Crystal record: HfTi3Cr2Ir2 (I4mm)

This crystal was derived from Hf2CrPt (P4/mmm) by replacing Pt by Ir, then replacing 75% of the Hf by Ti in an ordered pattern.

Method
The geometry is from r2SCAN (500 eV cutoff) under symmetry constraints. Values from the hybrid HSE12s and PBEsol follow a separate relaxation.

Computing times, on virtual CPUs of a shared AMD EPYC server
Method | k-points | One run
r2SCAN | 9×9×9 | 1.9 min on 1 CPU
PBEsol | 9×9×9 | 61 s on 1 CPU
r2SCAN (second run) | 9×9×9 | 62 s on 1 CPU
HSE12s | 7×7×7 | 80 s on 8 CPUs
PBEsol+DMFT (w2dynamics) | 8×8×8 | not given
One run is the wall time to compute the 8-atom cell from scratch, at fixed geometry with those k-points, plus any analysis of its bands, orbitals and charges, which differs between methods. DMFT's k-points and times are for primitive cells, which can have fewer atoms, and one run covers its bands and all the iterations of its loop.

The properties listed below are for a state with no moment on Cr. HSE12s tends to make a metal's bands too wide and its moments too large, so a GGA is often nearer to measurement. HSE12s is a refit of the screened hybrid HSE06, with more exact exchange of half the range. The density of states is a broadened average over interpolated bands, and can be 20% or more from the value at the Fermi level itself.

Structure
The crystal is tetragonal (I4mm). Its primitive cell in JSON:
{"lattice_angstrom": [[-3.0755, 3.0755, 0.0], [-3.0755, -3.0755, 0.0], [3.0755, 0.0, 6.2745]], "species": ["Cr", "Cr", "Ti", "Ti", "Ti", "Hf", "Ir", "Ir"], "fractional": [[0.0038, 0.5038, 0.0075], [0.5038, 0.0038, 0.0075], [0.1202, 0.1202, 0.2403], [0.6181, 0.6181, 0.2361], [0.3823, 0.3823, 0.7647], [0.8789, 0.8789, 0.7578], [0.2465, 0.7465, 0.493], [0.7465, 0.2465, 0.493]]}

Stability
At 0 K, the machine-learned potential MACE-MPA-0 finds no imaginary vibration in a supercell of 64 atoms. Its r2SCAN energy of mixing from Hf2CrIr and Ti2CrIr in the P4/mmm structure is +41 meV/atom.

Properties
Property | r2SCAN | HSE12s | PBEsol
Formation energy (eV/atom) | −0.472 | n/a | −0.484
Volume per atom (Å³) | 14.84 | 14.73 | 14.53
Bulk modulus (GPa) | 205 | n/a | 210
Density of states within 0.4 eV of E_F (states/eV per atom) | 0.75 | 0.54 | 0.77

It has no band gap in r2SCAN. It has none in HSE12s either. Dynamical mean-field theory (PBEsol+DMFT in w2dynamics; U = 4.5 eV and J = 0.7 eV on Cr d; U = 3.7 eV and J = 0.57 eV on Ti d) describes the paramagnet at 600 K. Such results depend on U and J. The paramagnet is a Fermi liquid. It has a mass enhancement of 1.4 and no large unscreened d moment.